MgPd5 (Cmmm)

The starting structure is a calculated one from the Alexandria database (agm002285933).

Our DFT code relaxed the cell in r2SCAN, with our DFT code's soft PAW datasets, plane waves to 500 eV, Gaussian smearing of 0.1 eV. A copy was also relaxed with the hybrid HSE06 (our DFT code), PBEsol (our DFT code) and the machine-learned potential PET-MAD-S 1.6.

Computing times, on virtual CPUs of a shared AMD EPYC server
Method | k-points | One run
r2SCAN (our DFT code) | 10×10×9 | 61 s on 1 CPU
r2SCAN (VASP) | 10×10×9 | not given
PBEsol (our DFT code) | 10×10×9 | 46 s on 1 CPU
rMS-RPBEl (VASP) | 10×10×9 | not given
r2SCAN+SOC (our DFT code) | 10×10×9 | 1.9 min on 2 CPUs
HSE06 (our DFT code) | 8×8×7 | 40 s on 6 CPUs
HISS (our DFT code) | 8×8×7 | 57 s on 6 CPUs
PET-MAD-S 1.6 | n/a | under 1 s on 1 CPU
One run is the wall time to compute the 6-atom cell from scratch, at fixed geometry with those k-points, plus any analysis of its bands, orbitals and charges, which differs between methods.

HSE06 tends to make a metal's bands too wide and its moments too large, so a GGA is often nearer to measurement. The density of states is a broadened average over interpolated bands, and can be 20% or more from the value at the Fermi level itself.

The crystal is orthorhombic (Cmmm). Its primitive cell in JSON:
{"lattice_angstrom": [[5.0366, 3.6826, 0.0], [-6.2393, -0.0148, 0.0], [0.0, 0.0, 3.9434]], "species": ["Mg", "Pd", "Pd", "Pd", "Pd", "Pd"], "fractional": [[0.0, 0.0, 0.0], [0.5, 0.5, 0.5], [0.6658, 0.3342, 0.0], [0.3342, 0.6658, 0.0], [0.8334, 0.1666, 0.5], [0.1666, 0.8334, 0.5]]}

Property | r2SCAN | HSE06 | PBEsol | PET-MAD-S 1.6
Formation energy (eV/atom) | −0.343 | −0.440 | −0.327 | −0.341
Volume per atom (Å³) | 15.05 | 15.11 | 14.74 | 15.02
Bulk modulus (GPa) | n/a | n/a | 168 | 140
Density of states at E_F (states/eV per atom) | 0.96 | 0.59 | 1.04 | n/a
Shear modulus (GPa) | n/a | n/a | 60 | 45
Debye temperature from elasticity (K) | n/a | n/a | 326 | 285
Highest phonon at Γ (cm⁻¹) | 259 | 253 | 272 | 267

It has no band gap in r2SCAN, and the states at the Fermi level are mainly Pd d. It has none in HSE06 or HISS either. The force field EAM disagrees on the highest TO phonon at Γ, giving 345 cm⁻¹.

At 0 K, r2SCAN finds no imaginary vibration at the zone centre.